Relaxed structures: NbW3S2Se6

In NbW3S2Se6, one Se atom in 18 (site 1 of 6) was replaced by P, Br or Te. All runs used one cell of 36 atoms, in which the atoms and the lattice relaxed.

NbW3S2Se6 (P3m1), relaxed in r2SCAN+D3(BJ) (VASP):
{"group": "P3m1", "cell": {"a": 3.302, "c": 25.614}, "sites": [["Nb", "1b", "1/3", "2/3", 0.1244], ["S", "1b", "1/3", "2/3", 0.8105], ["S", "1c", "2/3", "1/3", 0.5648], ["Se", "1b", "1/3", "2/3", 0.3137], ["Se", "1b", "1/3", "2/3", 0.4436], ["Se", "1b", "1/3", "2/3", 0.9346], ["Se", "1c", "2/3", "1/3", 0.0573], ["Se", "1c", "2/3", "1/3", 0.1913], ["Se", "1c", "2/3", "1/3", 0.6888], ["W", "1b", "1/3", "2/3", 0.6234], ["W", "1c", "2/3", "1/3", 0.3786], ["W", "1c", "2/3", "1/3", 0.8691]]}

NbW3S2Se6 (P3m1), relaxed in rev-vdW-DF2 (VASP):
{"group": "P3m1", "cell": {"a": 3.302, "c": 25.621}, "sites": [["Nb", "1c", "2/3", "1/3", 0.8756], ["S", "1b", "1/3", "2/3", 0.4358], ["S", "1c", "2/3", "1/3", 0.1902], ["Se", "1b", "1/3", "2/3", 0.3103], ["Se", "1b", "1/3", "2/3", 0.8079], ["Se", "1b", "1/3", "2/3", 0.9435], ["Se", "1c", "2/3", "1/3", 0.0646], ["Se", "1c", "2/3", "1/3", 0.5556], ["Se", "1c", "2/3", "1/3", 0.6873], ["W", "1b", "1/3", "2/3", 0.131], ["W", "1b", "1/3", "2/3", 0.6215], ["W", "1c", "2/3", "1/3", 0.3767]]}

P substituting for Se (site 1 of 6) in NbW3S2Se6 (P3m1), 1 in 18, relaxed in r2SCAN+D3(BJ) (VASP):
{"group": "P31m", "cell": {"a": 5.721, "c": 25.463}, "sites": [["Nb", "1a", 0, 0, 0.8746], ["Nb", "2b", "1/3", "2/3", 0.8746], ["P", "1a", 0, 0, 0.5598], ["S", "1a", 0, 0, 0.1905], ["S", "2b", "1/3", "2/3", 0.1904], ["S", "3c", 0, 0.332, 0.4375], ["Se", "1a", 0, 0, 0.0656], ["Se", "1a", 0, 0, 0.6857], ["Se", "2b", "1/3", "2/3", 0.0656], ["Se", "2b", "1/3", "2/3", 0.5542], ["Se", "2b", "1/3", "2/3", 0.6839], ["Se", "3c", 0, 0.3333, 0.9422], ["Se", "3c", 0, 0.3334, 0.8074], ["Se", "3c", 0, 0.3337, 0.3128], ["W", "1a", 0, 0, 0.3784], ["W", "2b", "1/3", "2/3", 0.3787], ["W", "3c", 0, 0.3278, 0.6188], ["W", "3c", 0, 0.3333, 0.1315]]}

P substituting for Se (site 1 of 6) in NbW3S2Se6 (P3m1), 1 in 18, relaxed in rev-vdW-DF2 (VASP):
{"group": "P31m", "cell": {"a": 5.719, "c": 25.478}, "sites": [["Nb", "1a", 0, 0, 0.8745], ["Nb", "2b", "1/3", "2/3", 0.8746], ["P", "1a", 0, 0, 0.5587], ["S", "1a", 0, 0, 0.1912], ["S", "2b", "1/3", "2/3", 0.1912], ["S", "3c", 0, 0.3318, 0.4382], ["Se", "1a", 0, 0, 0.0649], ["Se", "1a", 0, 0, 0.6864], ["Se", "2b", "1/3", "2/3", 0.0648], ["Se", "2b", "1/3", "2/3", 0.5533], ["Se", "2b", "1/3", "2/3", 0.6849], ["Se", "3c", 0, 0.3333, 0.9429], ["Se", "3c", 0, 0.3334, 0.8065], ["Se", "3c", 0, 0.3338, 0.312], ["W", "1a", 0, 0, 0.3786], ["W", "2b", "1/3", "2/3", 0.3789], ["W", "3c", 0, 0.3284, 0.6188], ["W", "3c", 0, 0.3333, 0.1316]]}

Br substituting for Se (site 1 of 6) in NbW3S2Se6 (P3m1), 1 in 18, relaxed in r2SCAN+D3(BJ) (VASP):
{"group": "P31m", "cell": {"a": 5.714, "c": 25.456}, "sites": [["Br", "1a", 0, 0, 0.4442], ["Nb", "1a", 0, 0, 0.1249], ["Nb", "2b", "1/3", "2/3", 0.125], ["S", "1a", 0, 0, 0.8109], ["S", "2b", "1/3", "2/3", 0.8109], ["S", "3c", 0, 0.3333, 0.5645], ["Se", "1a", 0, 0, 0.3134], ["Se", "1a", 0, 0, 0.9359], ["Se", "2b", "1/3", "2/3", 0.3092], ["Se", "2b", "1/3", "2/3", 0.4433], ["Se", "2b", "1/3", "2/3", 0.9359], ["Se", "3c", 0, 0.333, 0.1923], ["Se", "3c", 0, 0.3334, 0.0577], ["Se", "3c", 0, 0.3334, 0.6895], ["W", "1a", 0, 0, 0.6236], ["W", "2b", "1/3", "2/3", 0.6235], ["W", "3c", 0, 0.3334, 0.87], ["W", "3c", 0, 0.3483, 0.3764]]}

Br substituting for Se (site 1 of 6) in NbW3S2Se6 (P3m1), 1 in 18, relaxed in rev-vdW-DF2 (VASP):
{"group": "P31m", "cell": {"a": 5.714, "c": 25.468}, "sites": [["Br", "1a", 0, 0, 0.5554], ["Nb", "1a", 0, 0, 0.8751], ["Nb", "2b", "1/3", "2/3", 0.8749], ["S", "1a", 0, 0, 0.1898], ["S", "2b", "1/3", "2/3", 0.1898], ["S", "3c", 0, 0.3333, 0.4362], ["Se", "1a", 0, 0, 0.0633], ["Se", "1a", 0, 0, 0.6877], ["Se", "2b", "1/3", "2/3", 0.0633], ["Se", "2b", "1/3", "2/3", 0.5557], ["Se", "2b", "1/3", "2/3", 0.6917], ["Se", "3c", 0, 0.3329, 0.8069], ["Se", "3c", 0, 0.3335, 0.3097], ["Se", "3c", 0, 0.3335, 0.9431], ["W", "1a", 0, 0, 0.3765], ["W", "2b", "1/3", "2/3", 0.3765], ["W", "3c", 0, 0.3334, 0.1301], ["W", "3c", 0, 0.3474, 0.6235]]}

Te substituting for Se (site 1 of 6) in NbW3S2Se6 (P3m1), 1 in 18, relaxed in r2SCAN+D3(BJ) (VASP):
{"group": "P31m", "cell": {"a": 5.733, "c": 25.761}, "sites": [["Nb", "1a", 0, 0, 0.1234], ["Nb", "2b", "1/3", "2/3", 0.1235], ["S", "1a", 0, 0, 0.8116], ["S", "2b", "1/3", "2/3", 0.8116], ["S", "3c", 0, 0.6658, 0.5676], ["Se", "1a", 0, 0, 0.3123], ["Se", "1a", 0, 0, 0.9349], ["Se", "2b", "1/3", "2/3", 0.3104], ["Se", "2b", "1/3", "2/3", 0.4401], ["Se", "2b", "1/3", "2/3", 0.9349], ["Se", "3c", 0, 0.6666, 0.0568], ["Se", "3c", 0, 0.6668, 0.1899], ["Se", "3c", 0, 0.6669, 0.6908], ["Te", "1a", 0, 0, 0.4486], ["W", "1a", 0, 0, 0.6257], ["W", "2b", "1/3", "2/3", 0.6259], ["W", "3c", 0, 0.662, 0.3753], ["W", "3c", 0, 0.6667, 0.8699]]}

Te substituting for Se (site 1 of 6) in NbW3S2Se6 (P3m1), 1 in 18, relaxed in rev-vdW-DF2 (VASP):
{"group": "P31m", "cell": {"a": 5.733, "c": 25.779}, "sites": [["Nb", "1a", 0, 0, 0.8765], ["Nb", "2b", "1/3", "2/3", 0.8765], ["S", "1a", 0, 0, 0.189], ["S", "2b", "1/3", "2/3", 0.189], ["S", "3c", 0, 0.3342, 0.433], ["Se", "1a", 0, 0, 0.0644], ["Se", "1a", 0, 0, 0.6887], ["Se", "2b", "1/3", "2/3", 0.0644], ["Se", "2b", "1/3", "2/3", 0.5591], ["Se", "2b", "1/3", "2/3", 0.6904], ["Se", "3c", 0, 0.3331, 0.3084], ["Se", "3c", 0, 0.3332, 0.8093], ["Se", "3c", 0, 0.3334, 0.9439], ["Te", "1a", 0, 0, 0.5505], ["W", "1a", 0, 0, 0.3744], ["W", "2b", "1/3", "2/3", 0.3742], ["W", "3c", 0, 0.3333, 0.1303], ["W", "3c", 0, 0.3377, 0.6247]]}
